Relaxed structures from a DFT study of interstitial Ni in ZrO2 (P42/nmc)

They can include metastable forms and reference structures, such as a clean host or a free molecule. Learned potentials proposed many of the starting structures, and made any amorphous part.

A periodic cell (NiO96Zr48), relaxed in r2SCAN:
145
Lattice="0 -7.2017 10.4544 7.2017 -10.8025 0 7.2017 10.8025 0" pbc="T T T"
O 4.524 -2.75 0.239
O 8.112 8.079 0.242
O 4.505 -6.312 0.259
O 8.102 -6.302 0.264
O 8.105 -2.702 0.277
O 11.694 -2.703 0.277
O 0.858 0.894 0.306
O 4.546 0.909 0.313
O 8.101 0.893 0.265
O 11.701 0.892 0.266
O 4.51 4.509 0.264
O 8.103 4.496 0.26
Ni 2.689 0.6 1.038
Zr 8.101 -8.082 1.317
Zr 4.504 -4.531 1.298
Zr 8.1 -4.51 1.31
Zr 11.702 -4.505 1.315
Zr 0.782 -0.992 1.34
Zr 4.603 -0.999 1.31
Zr 8.12 -0.904 1.302
Zr 11.671 -0.904 1.3
Zr 4.502 2.728 1.32
Zr 8.098 2.699 1.302
Zr 11.705 2.694 1.304
Zr 8.101 6.283 1.294
O 2.701 -4.474 2.328
O 6.294 -4.49 2.337
O 9.9 -4.509 2.342
O 2.7 -0.958 2.298
O 9.899 -0.895 2.348
O 9.901 2.718 2.321
O 6.309 6.317 2.336
O 6.297 -8.092 2.352
O 9.901 -7.94 2.378
O 6.347 -0.89 2.38
O 13.443 -0.893 2.391
O 6.306 2.718 2.35
O 8.088 -9.894 2.926
O 4.498 -6.29 2.867
O 8.079 -6.263 2.894
O 0.873 -2.685 2.878
O 4.524 -2.687 2.873
O 8.109 -2.71 2.887
O 11.69 -2.714 2.889
O 4.508 0.926 2.925
O 8.107 0.923 2.875
O 11.691 0.924 2.875
O 4.523 4.543 2.896
O 8.106 4.516 2.867
Zr 6.284 -9.892 3.932
Zr 2.7 -6.293 3.909
Zr 6.292 -6.294 3.915
Zr 9.901 -6.298 3.919
Zr 2.701 -2.687 3.903
Zr 6.318 -2.694 3.929
Zr 9.899 -2.704 3.926
Zr 13.479 -2.698 3.936
Zr 2.7 0.917 3.932
Zr 6.31 0.911 3.926
Zr 9.899 0.908 3.914
Zr 6.313 4.507 3.914
O 2.702 -4.486 4.927
O 2.7 -0.889 4.943
O 9.902 2.706 4.921
O 6.299 -11.698 4.971
O 6.294 -8.089 4.964
O 9.901 -8.097 4.974
O 6.299 -4.497 4.957
O 9.902 -4.486 4.967
O 13.506 -4.5 4.959
O 6.304 -0.894 4.966
O 9.904 -0.898 4.953
O 6.31 2.713 4.964
O 4.503 -9.899 5.485
O 8.094 -9.894 5.518
O 4.494 -6.291 5.475
O 8.106 -6.297 5.502
O 11.698 -6.298 5.503
O 0.903 -2.691 5.484
O 4.499 -2.689 5.48
O 8.095 -2.697 5.496
O 11.713 -2.699 5.497
O 4.508 0.908 5.518
O 8.104 0.903 5.486
O 8.112 4.511 5.476
Zr 8.104 -11.699 6.531
Zr 4.524 -8.096 6.511
Zr 8.11 -8.096 6.54
Zr 11.7 -8.096 6.541
Zr 0.89 -4.49 6.512
Zr 4.521 -4.49 6.51
Zr 8.11 -4.497 6.532
Zr 11.702 -4.5 6.534
Zr 4.505 -0.897 6.531
Zr 8.104 -0.893 6.529
Zr 11.709 -0.894 6.529
Zr 8.089 2.707 6.512
O 2.705 -8.078 7.495
O 2.706 -4.509 7.526
O 6.306 -11.702 7.572
O 9.905 -11.696 7.561
O 6.311 -8.108 7.578
O 9.905 -8.096 7.583
O 6.311 -4.486 7.564
O 9.905 -4.508 7.571
O 13.502 -4.495 7.565
O 6.304 -0.895 7.57
O 9.906 -0.9 7.557
O 6.299 2.697 7.579
O 8.107 -13.508 8.098
O 4.509 -9.904 8.085
O 8.108 -9.906 8.121
O 0.874 -6.297 8.078
O 4.544 -6.289 8.072
O 8.102 -6.299 8.116
O 11.709 -6.3 8.117
O 4.503 -2.701 8.098
O 8.108 -2.694 8.106
O 11.705 -2.697 8.105
O 4.502 0.899 8.121
O 8.105 0.904 8.09
Zr 2.714 -6.286 9.001
Zr 6.309 -13.513 9.14
Zr 2.707 -9.924 9.122
Zr 6.303 -9.923 9.137
Zr 9.906 -6.302 9.146
Zr 2.704 -2.694 9.141
Zr 6.303 -2.704 9.139
Zr 9.906 -2.708 9.139
Zr 6.307 0.887 9.134
Zr 9.905 -9.91 9.152
Zr 6.316 -6.303 9.154
Zr 13.501 -6.307 9.152
O 2.761 -8.116 10.052
O 2.704 -4.485 10.136
O 6.295 -15.309 10.18
O 6.32 -11.718 10.175
O 9.901 -11.705 10.183
O 6.301 -8.118 10.197
O 9.903 -8.103 10.192
O 13.5 -8.121 10.204
O 6.316 -4.499 10.178
O 9.903 -4.507 10.176
O 6.303 -0.902 10.176
O 9.905 -0.916 10.174

A periodic cell (NiO96Zr48, charge +1, atomic moments summing to 1 μB), relaxed in r2SCAN:
145
Lattice="0 -7.2017 10.4544 7.2017 -10.8025 0 7.2017 10.8025 0" pbc="T T T"
O 4.562 -2.791 0.241
O 4.568 4.599 0.24
O 4.57 -6.352 0.274
O 8.17 -6.285 0.271
O 8.117 -2.694 0.306
O 11.774 -2.646 0.292
O 4.628 0.902 0.325
O 8.091 0.903 0.277
O 11.748 0.901 0.258
O 8.118 4.497 0.281
O 8.169 8.088 0.265
O 1.215 0.904 0.465
Zr 4.596 2.83 1.246
Zr 4.519 -4.563 1.327
Zr 8.112 -4.481 1.323
Zr 11.716 -4.435 1.334
Zr 0.838 -0.985 1.343
Zr 4.596 -1.024 1.251
Zr 8.109 -0.893 1.325
Zr 11.675 -0.871 1.343
Zr 8.107 2.699 1.318
Zr 11.678 2.677 1.335
Zr 8.108 6.284 1.314
Zr 8.04 -8.013 1.351
Ni 2.855 0.902 1.688
O 9.932 -7.999 2.271
O 2.708 -4.478 2.348
O 2.725 -0.997 2.272
O 6.269 -8.083 2.382
O 6.318 -4.529 2.364
O 9.912 -4.517 2.37
O 6.32 -0.889 2.376
O 9.899 -0.895 2.377
O 13.475 -0.905 2.382
O 6.321 2.69 2.368
O 9.898 2.698 2.358
O 6.318 6.33 2.357
O 4.487 -6.288 2.895
O 8.099 -6.327 2.908
O 0.892 -2.673 2.9
O 4.534 -2.713 2.869
O 8.106 -2.71 2.902
O 11.691 -2.707 2.906
O 8.089 0.901 2.897
O 11.686 0.904 2.883
O 4.534 4.515 2.874
O 8.104 4.512 2.897
O 8.07 -9.89 3.036
O 4.414 0.899 2.952
Zr 2.696 -6.3 3.939
Zr 9.926 -6.274 3.912
Zr 2.721 -2.723 3.903
Zr 6.309 -2.693 3.949
Zr 9.898 -2.693 3.946
Zr 6.263 0.902 3.913
Zr 9.876 0.904 3.945
Zr 6.264 -9.9 3.963
Zr 6.296 -6.297 3.955
Zr 13.502 -2.699 3.958
Zr 6.308 4.498 3.954
Zr 2.645 0.901 4.175
O 6.307 -11.691 5
O 6.308 -8.105 5.001
O 9.895 -8.044 5.01
O 2.687 -4.501 4.952
O 6.296 -4.493 4.977
O 9.905 -4.494 4.977
O 13.485 -4.503 4.973
O 2.677 -0.957 5.007
O 6.274 -0.885 4.978
O 9.891 -0.896 4.981
O 6.265 2.686 4.974
O 9.885 2.706 4.96
O 4.482 -9.897 5.503
O 4.506 -6.303 5.502
O 8.078 -6.281 5.516
O 11.707 -6.289 5.496
O 0.865 -2.718 5.512
O 4.507 -2.707 5.488
O 8.091 -2.69 5.508
O 11.703 -2.689 5.513
O 8.097 0.904 5.498
O 8.08 4.497 5.527
O 8.143 -9.899 5.613
O 4.449 0.898 5.567
Zr 4.519 -4.503 6.545
Zr 8.097 -4.489 6.549
Zr 11.699 -4.489 6.538
Zr 8.118 -0.89 6.543
Zr 8.111 2.688 6.547
Zr 8.108 -11.739 6.578
Zr 4.515 -8.097 6.553
Zr 8.089 -8.059 6.582
Zr 11.702 -8.079 6.559
Zr 0.904 -4.501 6.552
Zr 4.522 -0.929 6.565
Zr 11.714 -0.887 6.553
O 2.706 -8.079 7.55
O 2.71 -4.509 7.543
O 6.303 -11.724 7.607
O 9.919 -11.688 7.604
O 6.301 -8.101 7.61
O 9.9 -8.103 7.611
O 6.312 -4.492 7.592
O 9.899 -4.506 7.585
O 13.497 -4.515 7.593
O 6.321 -0.887 7.591
O 9.911 -0.904 7.582
O 6.305 2.731 7.592
O 8.121 -13.508 8.12
O 4.518 -9.913 8.094
O 4.528 -6.294 8.116
O 8.101 -6.309 8.127
O 11.687 -6.305 8.105
O 4.523 -2.683 8.093
O 8.121 -2.692 8.116
O 11.713 -2.719 8.127
O 8.12 0.919 8.107
O 8.111 -9.915 8.167
O 0.906 -6.289 8.187
O 4.525 0.921 8.153
Zr 2.726 -9.931 9.149
Zr 2.726 -6.297 9.138
Zr 13.458 -6.299 9.111
Zr 6.322 -2.659 9.144
Zr 6.318 -13.525 9.158
Zr 6.312 -9.944 9.156
Zr 9.914 -9.886 9.161
Zr 6.29 -6.303 9.183
Zr 9.883 -6.304 9.156
Zr 2.73 -2.663 9.156
Zr 9.911 -2.716 9.151
Zr 6.327 0.928 9.159
O 2.856 -8.134 10.115
O 2.86 -4.462 10.113
O 6.439 -15.349 10.214
O 6.359 -11.741 10.205
O 9.945 -11.665 10.217
O 6.316 -8.137 10.202
O 9.913 -8.085 10.226
O 13.644 -8.051 10.213
O 6.316 -4.462 10.191
O 9.916 -4.513 10.207
O 6.365 -0.863 10.192
O 9.942 -0.937 10.195

A periodic cell (NiO96Zr48, charge +3, atomic moments summing to 1 μB), relaxed in r2SCAN:
145
Lattice="0 -7.2017 10.4544 7.2017 -10.8025 0 7.2017 10.8025 0" pbc="T T T"
O 4.59 -6.382 0.223
O 8.103 -6.186 0.195
O 4.49 -2.816 0.186
O 8.043 0.902 0.202
O 11.755 0.899 0.194
O 8.017 4.431 0.224
O 4.506 4.622 0.188
O 8.121 7.995 0.188
O 8.001 -2.629 0.266
O 11.81 -2.623 0.262
O 1.274 0.905 0.527
O 4.21 0.907 0.475
Zr 8.019 -7.918 1.214
Zr 0.825 -1.077 1.216
Zr 4.574 -1.075 1.19
Zr 4.586 2.883 1.2
Zr 4.508 -4.598 1.268
Zr 8.097 -4.407 1.287
Zr 11.705 -4.402 1.286
Zr 8.1 -0.862 1.316
Zr 11.695 -0.861 1.318
Zr 8.102 2.667 1.302
Zr 11.698 2.66 1.304
Zr 8.094 6.209 1.266
Ni 2.719 0.918 1.854
O 9.905 -8.061 2.133
O 2.704 -0.903 2.15
O 6.313 -8.153 2.321
O 2.698 -4.542 2.321
O 6.295 -4.5 2.327
O 9.898 -0.877 2.348
O 6.267 -0.827 2.323
O 13.525 -0.844 2.327
O 6.282 2.641 2.318
O 9.9 2.673 2.32
O 6.308 6.308 2.327
O 9.9 -4.457 2.359
O 4.509 -6.339 2.845
O 8.123 -6.331 2.826
O 0.926 -2.664 2.817
O 4.471 -2.669 2.813
O 8.086 0.903 2.847
O 11.714 0.897 2.843
O 4.48 4.475 2.819
O 8.088 4.459 2.848
O 8.083 -2.655 2.856
O 11.71 -2.659 2.856
O 8.288 -9.883 3.044
O 4.267 0.925 3.023
Zr 6.339 -9.904 3.896
Zr 2.699 -6.341 3.879
Zr 6.319 -6.302 3.918
Zr 9.903 -6.214 3.922
Zr 2.701 -2.804 3.914
Zr 6.271 -2.703 3.909
Zr 9.897 -2.656 3.89
Zr 13.522 -2.7 3.913
Zr 6.262 0.899 3.89
Zr 9.902 0.903 3.887
Zr 6.279 4.5 3.917
Zr 2.678 0.878 4.403
O 6.374 -11.697 4.945
O 6.394 -8.113 4.932
O 2.698 -4.558 4.922
O 6.317 -4.498 4.925
O 13.475 -4.5 4.924
O 6.216 -0.892 4.938
O 6.197 2.687 4.926
O 9.893 2.68 4.927
O 9.899 -8.002 5.019
O 9.897 -4.45 4.95
O 2.688 -1.034 5.03
O 9.897 -0.866 4.955
O 4.558 -9.896 5.424
O 11.699 -6.254 5.447
O 4.515 -2.762 5.447
O 8.075 -2.66 5.449
O 11.717 -2.662 5.449
O 8.025 0.906 5.421
O 4.542 -6.333 5.466
O 8.096 -6.252 5.452
O 0.872 -2.767 5.45
O 8.05 4.472 5.475
O 8.145 -9.915 5.638
O 4.441 0.883 5.619
Zr 4.496 -8.124 6.512
Zr 8.087 -8.031 6.54
Zr 11.703 -8.038 6.535
Zr 0.892 -4.546 6.527
Zr 4.505 -4.547 6.523
Zr 8.099 -4.447 6.491
Zr 11.693 -4.449 6.489
Zr 8.1 -0.874 6.5
Zr 11.699 -0.873 6.501
Zr 8.104 2.678 6.512
Zr 8.081 -11.802 6.56
Zr 4.516 -0.995 6.552
O 2.699 -8.061 7.49
O 2.701 -4.536 7.489
O 6.32 -4.517 7.546
O 9.895 -4.495 7.549
O 13.476 -4.522 7.546
O 9.898 -0.909 7.537
O 6.299 2.743 7.55
O 6.28 -11.727 7.572
O 9.903 -11.682 7.593
O 6.298 -8.071 7.555
O 9.895 -8.119 7.595
O 6.314 -0.911 7.569
O 4.496 -9.9 8.029
O 11.66 -6.314 8.04
O 4.501 -2.699 8.05
O 8.106 0.909 8.03
O 8.101 -13.504 8.054
O 4.517 -6.284 8.142
O 8.124 -6.312 8.052
O 8.102 -2.708 8.066
O 11.696 -2.716 8.069
O 4.518 0.912 8.146
O 8.083 -9.904 8.153
O 0.887 -6.282 8.168
Zr 13.43 -6.301 9.039
Zr 6.297 -13.492 9.107
Zr 2.701 -9.976 9.094
Zr 6.287 -9.92 9.111
Zr 9.901 -9.856 9.106
Zr 2.71 -6.292 9.127
Zr 6.355 -6.297 9.058
Zr 9.895 -6.315 9.132
Zr 9.898 -2.756 9.084
Zr 6.302 -2.68 9.104
Zr 2.702 -2.611 9.119
Zr 6.316 0.896 9.113
O 2.718 -8.19 10.042
O 2.708 -4.403 10.041
O 6.476 -15.353 10.147
O 6.141 -8.065 10.145
O 13.687 -8.045 10.15
O 6.149 -4.53 10.143
O 6.292 -11.709 10.157
O 9.906 -11.606 10.217
O 9.901 -8.079 10.22
O 9.896 -4.525 10.183
O 9.904 -0.998 10.165
O 6.314 -0.896 10.154

A periodic cell (NiO40Zr20, charge +4), relaxed in HSE06:
61
Lattice="3.6008 7.2017 -5.2272 3.6008 7.2017 5.2272 7.2017 -3.6008 -5.2272" pbc="T T T"
O 9.928 2.777 -8.114
O 8.098 4.487 -7.683
Zr 6.284 4.475 -6.598
Zr 9.93 4.488 -6.571
O 6.357 6.193 -5.612
O 6.235 2.702 -5.509
O 9.972 2.697 -5.51
O 9.829 6.359 -5.504
O 13.687 9.979 -5.509
O 8.007 0.993 -5.155
O 8.199 4.407 -5.154
O 4.477 4.433 -5.08
O 11.719 8.205 -5.094
O 4.966 8.09 -4.598
O 7.64 8.112 -4.598
Zr 8.032 -0.705 -4.075
Zr 8.179 6.105 -4.075
Zr 8.107 2.7 -4.004
Zr 4.438 6.114 -4.003
Zr 8.172 10.088 -4.004
Zr 4.56 2.705 -3.874
Zr 11.714 6.442 -3.889
Zr 11.705 9.901 -3.897
Ni 6.303 8.101 -3.322
O 6.327 6.29 -3.105
O 6.282 9.912 -3.107
O 6.37 -1.003 -2.883
O 2.717 2.645 -2.918
O 6.363 2.662 -2.866
O 9.848 2.737 -2.865
O 9.836 6.406 -2.882
O 9.882 9.824 -2.885
O 8.174 0.854 -2.53
O 4.539 4.507 -2.474
O 8.034 4.545 -2.528
O 11.715 8.115 -2.456
O 8.07 11.694 -2.472
O 4.561 0.88 -2.186
O 4.839 8.038 -2.162
O 7.768 8.165 -2.162
Zr 6.435 0.872 -1.435
Zr 2.726 4.526 -1.37
Zr 9.774 4.527 -1.437
Zr 2.705 0.9 -1.317
Zr 6.277 4.425 -1.293
Zr 9.881 8.112 -1.348
Zr 6.328 11.778 -1.294
Zr 6.302 8.1 -0.714
O 2.646 2.806 -0.387
O 6.122 2.623 -0.283
O 9.98 6.242 -0.275
O 6.364 6.181 -0.184
O 6.239 10.021 -0.186
O 8.09 4.399 0.134
O 4.526 4.566 0.149
O 4.468 8.146 0.412
O 8.137 8.056 0.411
Zr 8.092 6.16 1.341
Zr 4.447 6.293 1.35
O 6.287 6.357 2.312
O 4.448 8.124 3.043

A periodic cell (NiO40Zr20, charge +3, net moment 1 μB), relaxed in HSE06:
61
Lattice="3.6008 7.2017 -5.2272 3.6008 7.2017 5.2272 7.2017 -3.6008 -5.2272" pbc="T T T"
O 9.924 2.746 -8.114
O 8.109 4.482 -7.648
Zr 6.292 4.47 -6.577
Zr 9.953 4.479 -6.565
O 6.32 6.199 -5.58
O 6.239 2.69 -5.499
O 9.967 2.699 -5.497
O 9.855 6.326 -5.496
O 13.643 9.949 -5.502
O 8.034 0.974 -5.103
O 4.476 4.432 -5.053
O 8.165 4.416 -5.103
O 11.707 8.175 -5.049
O 4.864 8.098 -4.66
O 7.774 8.097 -4.686
Zr 8.184 6.133 -4.052
Zr 8.019 -0.739 -4.042
Zr 8.104 2.695 -3.985
Zr 4.444 6.137 -4.006
Zr 8.176 10.048 -4.005
Zr 4.549 2.698 -3.861
Zr 11.72 6.418 -3.866
Zr 11.711 9.898 -3.895
Ni 6.309 8.108 -3.315
O 6.321 6.307 -3.069
O 6.288 9.912 -3.086
O 6.341 -0.97 -2.877
O 2.717 2.672 -2.892
O 6.357 2.671 -2.861
O 9.851 2.721 -2.859
O 9.854 6.379 -2.877
O 9.893 9.846 -2.886
O 8.154 0.846 -2.469
O 8.05 4.549 -2.474
O 4.542 4.512 -2.444
O 11.703 8.112 -2.419
O 8.072 11.684 -2.44
O 4.55 0.89 -2.198
O 4.721 8.07 -2.12
O 7.863 8.164 -2.135
Zr 6.407 0.868 -1.394
Zr 2.719 4.519 -1.35
Zr 9.796 4.521 -1.396
Zr 2.706 0.897 -1.282
Zr 6.286 4.435 -1.293
Zr 9.859 8.112 -1.339
Zr 6.322 11.754 -1.294
Zr 6.293 8.093 -0.766
O 2.682 2.789 -0.364
O 6.174 2.647 -0.277
O 9.96 6.261 -0.27
O 6.351 6.19 -0.176
O 6.248 9.998 -0.182
O 8.104 4.42 0.176
O 4.526 4.553 0.175
O 8.101 8.058 0.437
O 4.505 8.13 0.455
Zr 8.085 6.176 1.361
Zr 4.458 6.281 1.369
O 6.289 6.326 2.343
O 4.456 8.115 3.046

A periodic cell (NiO40Zr20, charge +2, net moment 2 μB), relaxed in HSE06:
61
Lattice="3.6008 7.2017 -5.2272 3.6008 7.2017 5.2272 7.2017 -3.6008 -5.2272" pbc="T T T"
O 9.922 2.743 -8.12
O 8.115 4.494 -7.616
Zr 9.96 4.49 -6.561
Zr 6.319 4.469 -6.549
O 6.303 6.22 -5.557
O 6.251 2.684 -5.507
O 9.943 2.706 -5.504
O 9.851 6.323 -5.49
O 13.606 9.914 -5.508
O 8.051 0.963 -5.053
O 4.472 4.427 -5.036
O 8.143 4.435 -5.05
O 11.7 8.147 -5.016
O 4.76 8.097 -4.745
O 7.839 8.097 -4.749
Zr 8.043 -0.752 -3.994
Zr 8.109 2.697 -3.95
Zr 4.454 6.135 -3.992
Zr 8.16 6.146 -3.988
Zr 8.168 10.049 -3.979
Zr 4.527 2.689 -3.868
Zr 11.714 6.388 -3.873
Zr 11.718 9.894 -3.906
Ni 6.3 8.11 -3.44
O 6.304 6.171 -2.994
O 6.304 10.056 -3.018
O 6.331 -0.955 -2.872
O 2.697 2.637 -2.896
O 6.333 2.726 -2.879
O 9.881 2.668 -2.877
O 9.87 6.363 -2.876
O 9.904 9.856 -2.895
O 8.099 0.893 -2.42
O 4.483 4.478 -2.412
O 8.113 4.503 -2.417
O 11.702 8.102 -2.395
O 8.134 11.717 -2.413
O 4.548 0.918 -2.23
O 4.677 8.099 -2.182
O 7.932 8.138 -2.185
Zr 6.284 4.474 -1.35
Zr 2.7 0.899 -1.306
Zr 6.373 0.893 -1.349
Zr 2.694 4.52 -1.328
Zr 9.837 4.494 -1.341
Zr 9.859 8.105 -1.337
Zr 6.329 11.707 -1.349
Zr 6.304 8.087 -0.883
O 6.199 2.676 -0.282
O 2.678 2.771 -0.343
O 9.957 6.269 -0.265
O 6.334 6.216 -0.192
O 6.264 9.962 -0.208
O 8.108 4.442 0.215
O 4.52 4.557 0.192
O 4.498 8.126 0.399
O 8.104 8.058 0.399
Zr 8.098 6.197 1.357
Zr 4.489 6.296 1.359
O 6.313 6.359 2.343
O 4.455 8.091 2.996

A periodic cell (NiO40Zr20, charge +1, net moment 1 μB), relaxed in HSE06:
61
Lattice="3.6008 7.2017 -5.2272 3.6008 7.2017 5.2272 7.2017 -3.6008 -5.2272" pbc="T T T"
O 9.871 2.692 -8.107
O 8.08 4.489 -7.613
Zr 6.299 4.484 -6.531
Zr 9.867 4.471 -6.538
O 6.381 6.274 -5.565
O 6.279 2.67 -5.509
O 9.926 2.698 -5.482
O 9.908 6.261 -5.471
O 13.585 9.913 -5.492
O 8.109 0.909 -4.978
O 8.107 4.438 -5.006
O 4.518 4.47 -5.005
O 11.683 8.135 -4.966
O 8.196 8.094 -4.919
Zr 8.172 6.197 -3.981
Zr 8.163 10.007 -3.996
Zr 8.012 -0.807 -3.895
Zr 4.51 2.686 -3.9
Zr 8.093 2.675 -3.929
Zr 4.424 6.189 -3.933
Zr 11.703 6.365 -3.885
Zr 11.677 9.911 -3.919
Ni 6.38 8.096 -3.543
O 6.293 6.172 -2.989
O 6.302 10.018 -2.974
O 6.266 -0.898 -2.854
O 2.689 2.678 -2.898
O 6.306 2.723 -2.889
O 9.877 2.673 -2.868
O 9.891 6.31 -2.857
O 9.894 9.864 -2.888
O 4.472 4.494 -2.387
O 8.114 4.498 -2.387
O 8.119 11.72 -2.383
O 4.513 0.929 -2.327
O 8.072 0.889 -2.345
O 7.996 8.082 -2.291
O 11.683 8.077 -2.344
O 4.488 8.102 -2.167
Zr 6.283 4.504 -1.36
Zr 2.702 0.9 -1.327
Zr 6.273 0.885 -1.272
Zr 2.684 4.5 -1.307
Zr 9.842 4.506 -1.315
Zr 9.846 8.091 -1.336
Zr 6.307 11.722 -1.344
Zr 6.251 8.112 -1.054
O 2.798 2.721 -0.331
O 6.29 2.735 -0.284
O 6.342 6.259 -0.258
O 9.953 6.283 -0.246
O 6.286 9.96 -0.245
O 8.138 4.482 0.237
O 4.53 4.554 0.218
O 8.089 8.084 0.309
O 4.577 8.109 0.413
O 1.105 0.903 0.463
Zr 4.481 6.293 1.347
Zr 8.076 6.262 1.319
O 6.3 6.334 2.325
O 4.47 8.084 3.002

A periodic cell (NiO40Zr20), relaxed in HSE06:
61
Lattice="3.6008 7.2017 -5.2272 3.6008 7.2017 5.2272 7.2017 -3.6008 -5.2272" pbc="T T T"
O 9.826 2.725 -8.069
O 8.079 4.521 -7.585
Zr 6.298 4.457 -6.545
Zr 9.876 4.474 -6.531
O 6.373 6.265 -5.663
O 6.282 2.669 -5.497
O 9.922 2.675 -5.48
O 9.877 6.273 -5.475
O 13.489 9.876 -5.472
O 8.121 4.433 -4.97
O 4.489 4.469 -4.982
O 8.094 0.887 -4.943
O 8.142 8.101 -4.904
O 11.678 8.08 -4.942
Ni 6.274 7.773 -4.205
Zr 8.084 -0.912 -3.909
Zr 4.513 2.668 -3.944
Zr 8.097 2.661 -3.897
Zr 4.366 6.196 -3.879
Zr 8.184 6.19 -3.915
Zr 11.704 6.283 -3.919
Zr 8.083 9.915 -3.919
Zr 11.654 9.891 -3.936
O 6.286 6.204 -2.951
O 6.302 -0.918 -2.86
O 2.698 2.658 -2.922
O 9.894 2.677 -2.871
O 6.29 2.776 -2.9
O 9.887 9.89 -2.889
O 6.285 10.067 -2.873
O 9.921 6.311 -2.849
O 4.555 0.927 -2.362
O 4.442 4.513 -2.351
O 8.126 11.743 -2.353
O 8.06 0.95 -2.32
O 8.126 4.506 -2.341
O 4.488 8.093 -2.297
O 8.081 8.12 -2.302
O 11.692 8.085 -2.33
Zr 2.717 0.892 -1.453
Zr 6.308 0.878 -1.275
Zr 2.664 4.488 -1.283
Zr 6.278 4.485 -1.338
Zr 9.896 4.475 -1.284
Zr 6.287 8.087 -1.287
Zr 9.883 8.076 -1.308
Zr 6.307 11.683 -1.33
O 2.69 2.702 -0.315
O 6.317 2.693 -0.285
O 6.289 6.284 -0.336
O 9.887 6.285 -0.256
O 6.285 9.89 -0.286
O 0.828 0.878 0.328
O 4.518 4.486 0.257
O 8.09 4.485 0.263
O 4.488 8.093 0.29
O 8.094 8.08 0.278
Zr 4.482 6.284 1.29
Zr 8.124 6.273 1.295
O 6.308 6.377 2.237
O 4.466 8.09 2.887

A periodic cell (NiO40Zr20, charge +4), relaxed in HSE06:
61
Lattice="3.6008 7.2017 -5.2272 3.6008 7.2017 5.2272 7.2017 -3.6008 -5.2272" pbc="T T T"
O 9.802 2.745 -8.032
O 8.045 4.474 -7.633
Zr 6.229 4.357 -6.597
Zr 9.88 4.489 -6.547
O 6.361 6.271 -5.876
O 6.231 2.677 -5.457
O 9.863 6.357 -5.468
O 9.967 2.728 -5.438
O 13.597 9.969 -5.45
O 8.03 0.994 -5.069
O 8.175 4.452 -5.08
O 4.517 4.503 -5.048
O 11.715 8.177 -5.034
O 4.812 8.111 -4.76
O 7.735 8.114 -4.718
Zr 8.053 -0.733 -4.032
Zr 8.122 2.737 -3.959
Zr 8.335 6.192 -3.989
Zr 8.088 10.086 -4.014
Zr 4.588 2.751 -3.873
Zr 4.28 6.216 -3.936
Zr 11.783 6.416 -3.853
Zr 11.599 9.897 -3.871
O 6.314 6.176 -3.616
Ni 6.294 7.958 -3.433
O 6.28 9.709 -2.941
O 6.387 -1.047 -2.834
O 2.76 2.709 -2.822
O 6.38 2.708 -2.816
O 9.86 2.773 -2.817
O 9.971 6.329 -2.816
O 9.794 9.813 -2.827
O 8.19 0.829 -2.458
O 8.016 11.661 -2.451
O 4.533 4.573 -2.415
O 8.066 4.622 -2.421
O 11.688 8.113 -2.394
O 4.583 0.889 -2.227
O 4.779 7.713 -2.214
O 7.896 7.784 -2.191
Zr 6.427 0.882 -1.395
Zr 9.825 4.537 -1.374
Zr 2.721 1.059 -1.331
Zr 2.708 4.597 -1.33
Zr 9.847 8.059 -1.304
Zr 6.293 4.433 -1.243
Zr 6.323 11.793 -1.237
Zr 6.331 8.14 -0.849
O 2.692 2.868 -0.257
O 6.168 2.638 -0.218
O 6.374 6.239 -0.205
O 9.948 6.264 -0.208
O 6.309 10.022 -0.137
O 8.07 4.424 0.21
O 4.548 4.592 0.191
O 8.107 8.096 0.409
O 4.527 8.173 0.369
Zr 8.092 6.2 1.363
Zr 4.461 6.355 1.364
O 6.284 6.334 2.344
O 4.489 8.138 2.979

A periodic cell (NiO40Zr20, charge +3, net moment 1 μB), relaxed in DD-RSH-CAM:
61
Lattice="3.6008 7.2017 -5.2272 3.6008 7.2017 5.2272 7.2017 -3.6008 -5.2272" pbc="T T T"
O 9.924 2.749 -8.125
O 8.107 4.481 -7.643
Zr 6.289 4.469 -6.584
Zr 9.957 4.476 -6.568
O 6.322 6.197 -5.601
O 6.232 2.688 -5.512
O 9.974 2.7 -5.507
O 9.852 6.321 -5.507
O 13.65 9.95 -5.514
O 8.039 0.98 -5.092
O 8.16 4.41 -5.094
O 4.48 4.431 -5.048
O 11.699 8.18 -5.038
O 7.77 8.097 -4.675
O 4.874 8.098 -4.642
Zr 8.186 6.129 -4.056
Zr 8.017 -0.734 -4.045
Zr 8.104 2.696 -3.985
Zr 4.441 6.134 -4.009
Zr 8.178 10.05 -4.012
Zr 4.549 2.702 -3.86
Zr 11.724 6.429 -3.862
Zr 11.71 9.898 -3.893
Ni 6.31 8.106 -3.307
O 6.32 6.305 -3.096
O 6.289 9.909 -3.11
O 6.342 -0.974 -2.888
O 2.719 2.68 -2.902
O 6.359 2.67 -2.873
O 9.849 2.723 -2.87
O 9.853 6.384 -2.887
O 9.89 9.842 -2.898
O 8.154 0.842 -2.46
O 8.051 4.551 -2.465
O 4.547 4.511 -2.439
O 11.703 8.113 -2.41
O 8.067 11.684 -2.437
O 4.553 0.889 -2.182
O 4.723 8.066 -2.092
O 7.854 8.162 -2.111
Zr 6.406 0.867 -1.393
Zr 2.722 4.52 -1.357
Zr 9.795 4.522 -1.395
Zr 2.706 0.897 -1.278
Zr 6.289 4.434 -1.295
Zr 9.855 8.114 -1.341
Zr 6.321 11.757 -1.293
Zr 6.29 8.095 -0.739
O 2.681 2.793 -0.384
O 6.168 2.648 -0.29
O 9.964 6.266 -0.28
O 6.358 6.18 -0.187
O 6.24 10.01 -0.191
O 8.111 4.415 0.186
O 4.523 4.555 0.18
O 4.519 8.13 0.482
O 8.088 8.059 0.459
Zr 8.082 6.168 1.361
Zr 4.458 6.277 1.37
O 6.288 6.317 2.331
O 4.452 8.116 3.067
